Relaxed structures: VN

The crystal structure of VN was changed from rocksalt to P63/mmc or zinc blende. The composition was held, and the atoms and the lattice relaxed within each structure's symmetry.

VN (F-43m), relaxed in PBEsol (Quantum ESPRESSO):
{"group": "F-43m", "cell": {"a": 4.382}, "sites": [["N", "4d", 0.25, 0.25, 0.75], ["V", "4a", 0, 0, 0]]}
